Crystal record: B4N2PAs (Cm)

This crystal was derived from Ga4N2PAs (Cm; itself made from GaP by substitution) by replacing Ga by B.

VASP relaxed the cell in r2SCAN, with PBE PAW potentials (B, N, P, As), a 520 eV cutoff, Gaussian smearing of 0.1 eV. That geometry also served for the hybrid HSE06 (VASP). A copy was also relaxed with PBEsol (Quantum ESPRESSO).

Computing times, on virtual CPUs of a shared Intel Xeon server
Method | k-points | One run
r2SCAN (VASP) | 9×6×9 | not given
PBEsol (Quantum ESPRESSO) | 9×6×9 | 94 s on 4 CPUs
MS-B86bl (VASP) | 9×6×9 | not given
HSE06 (VASP) | 10×6×10 | not given
RPA@r2SCAN (VASP) | n/a | not given
One run is the wall time to compute the 8-atom cell from scratch, at fixed geometry with those k-points, plus any analysis of its bands, orbitals and charges, which differs between methods. HSE06 (VASP) takes its exact exchange from every second k-point along each axis. The RPA's time for a cell covers about twenty starts of its program, on the primitive cell and several k-meshes, which count as one run.

The HSE06 k-mesh misses a band edge, which was reached by a step of 0.09 eV along the r2SCAN bands. The formation energy's elemental references include orthorhombic P.

The crystal is monoclinic (Cm). Its primitive cell in POSCAR format:
B4N2PAs
1.0
-2.9455 0 0
0 -2.3419 -4.5305
1.4728 -5.5535 0.0035
N P B As
2 1 4 1
Direct
0.1846 0.481 0.3692
0.6805 0.9881 0.361
0.9396 0.3955 0.8792
0.7361 0.5977 0.4721
0.0235 0.6352 0.0471
0.2299 0.1032 0.4598
0.5184 0.1557 0.0368
0.4354 0.8956 0.8708

Property | r2SCAN | HSE06 | PBEsol
Band gap (eV) | 0.39 | 0.99 | 0.00
Formation energy (eV/atom) | −0.103 | n/a | −0.118
Volume per atom (Å³) | 9.27 | n/a | 9.17
Harmonic-mean electron mass (m_e) | 0.262 | n/a | n/a
Harmonic-mean hole mass (m_e) | 0.28 | n/a | n/a

In r2SCAN the valence edge is mainly B p and As p; the conduction edge is mainly B s and N s.

At 0 K, PBEsol in the program VASP finds no imaginary vibration at the zone centre. The RPA's numerical error is about 5 meV per atom in a crystal with a clear gap and 15 in one without, or at times three times that, so it doesn't resolve smaller differences. In RPA@r2SCAN (VASP), at the r2SCAN geometry, this crystal's formation energy from the elements is −0.092 eV/atom.